Relaxed structures: TaWS3Se

Biaxial strain was applied to TaWS3Se in the (0001) plane. Positive strain is tensile. The atoms and the rest of the lattice relaxed, so that the only stress is the imposed one.

TaWS3Se (P3m1), -0.5% biaxial strain in the (0001) plane, relaxed in PBE+D3(BJ) (VASP):
{"group": "P3m1", "cell": {"a": 3.244, "c": 12.188}, "sites": [["S", "1b", "1/3", "2/3", 0.3823], ["S", "1c", "2/3", "1/3", 0.6179], ["S", "1c", "2/3", "1/3", 0.878], ["Se", "1b", "1/3", "2/3", 0.1168], ["Ta", "1b", "1/3", "2/3", 0.7478], ["W", "1c", "2/3", "1/3", 0.2572]]}

TaWS3Se (P3m1), +0.5% biaxial strain in the (0001) plane, relaxed in PBE+D3(BJ) (VASP):
{"group": "P3m1", "cell": {"a": 3.276, "c": 12.159}, "sites": [["S", "1b", "1/3", "2/3", 0.3816], ["S", "1c", "2/3", "1/3", 0.6185], ["S", "1c", "2/3", "1/3", 0.8774], ["Se", "1b", "1/3", "2/3", 0.1174], ["Ta", "1b", "1/3", "2/3", 0.7478], ["W", "1c", "2/3", "1/3", 0.2573]]}

TaWS3Se (P3m1), +1% biaxial strain in the (0001) plane, relaxed in PBE+D3(BJ) (VASP):
{"group": "P3m1", "cell": {"a": 3.293, "c": 12.144}, "sites": [["S", "1b", "1/3", "2/3", 0.3813], ["S", "1c", "2/3", "1/3", 0.6188], ["S", "1c", "2/3", "1/3", 0.8771], ["Se", "1b", "1/3", "2/3", 0.1177], ["Ta", "1b", "1/3", "2/3", 0.7478], ["W", "1c", "2/3", "1/3", 0.2573]]}

TaWS3Se (P3m1), +1% biaxial strain in the (0001) plane, other dimensions held, relaxed in PBE+D3(BJ) (VASP):
{"group": "P3m1", "cell": {"a": 3.293, "c": 12.187}, "sites": [["S", "1b", "1/3", "2/3", 0.3809], ["S", "1c", "2/3", "1/3", 0.6192], ["S", "1c", "2/3", "1/3", 0.8767], ["Se", "1b", "1/3", "2/3", 0.1181], ["Ta", "1b", "1/3", "2/3", 0.7478], ["W", "1c", "2/3", "1/3", 0.2573]]}
